Au2GeSTe2 (P3m1)

This crystal was derived from In2GeSTe2 (P3m1; itself made from InTe by substitution) by replacing In by Au.

The geometry is from r2SCAN (our DFT code, 500 eV cutoff) under symmetry constraints. Values from the hybrid HSE06 (our DFT code), PBEsol (our DFT code) and the machine-learned potential PET-OMat-S follow a separate relaxation.

Computing times, on virtual CPUs of a shared AMD EPYC server
Method | k-points | One run
r2SCAN (our DFT code) | 10×10×4 | 75 s on 1 CPU
r2SCAN (VASP) | 10×10×4 | not given
PBEsol (our DFT code) | 10×10×4 | 52 s on 1 CPU
MGGAC (VASP) | 10×10×4 | not given
r2SCAN+SOC (our DFT code) | 10×10×4 | 2.3 min on 1 CPU
M06-SX (VASP) | 8×8×4 | not given
HSE06 (our DFT code) | 8×8×3 | 53 s on 4 CPUs
PET-OMat-S | n/a | under 1 s on 1 CPU
One run is the wall time to compute the 6-atom cell from scratch, at fixed geometry with those k-points, plus any analysis of its bands, orbitals and charges, which differs between methods. M06-SX (VASP) takes its exact exchange from every second k-point along each axis.

A machine-learned potential finds that this structure, once disturbed, distorts and gains at least 112 meV per atom. The formation energy's elemental references include the S8 molecule. HSE06 tends to make a metal's bands too wide and its moments too large, so a GGA is often nearer to measurement. The density of states is a broadened average over interpolated bands, and can be 20% or more from the value at the Fermi level itself.

Property | r2SCAN | HSE06 | PBEsol | PET-OMat-S
Formation energy (eV/atom) | 0.016 | 0.057 | −0.040 | −0.022
Volume per atom (Å³) | 22.35 | 22.16 | 21.62 | 22.78
Density of states at E_F (states/eV per atom) | 0.46 | 0.37 | 0.46 | n/a
Highest phonon at Γ (cm⁻¹) | n/a | n/a | 190 | 177

It has no band gap in r2SCAN. It has none in M06-SX or HSE06 either.

At 0 K, PBEsol finds it unstable, with imaginary vibration at the zone centre (down to 110i cm⁻¹).

The crystal is trigonal (P3m1). Its primitive cell in extended XYZ format, in Å:
6
Lattice="3.9983 0 0 -1.9991 3.4626 0 0 0 9.687" pbc="T T T"
S 1.999 1.154 8.068
Ge 0 0 9.464
Au 1.999 1.154 3.253
Au 0 2.308 6.624
Te 0 2.308 1.539
Te 0 0 4.956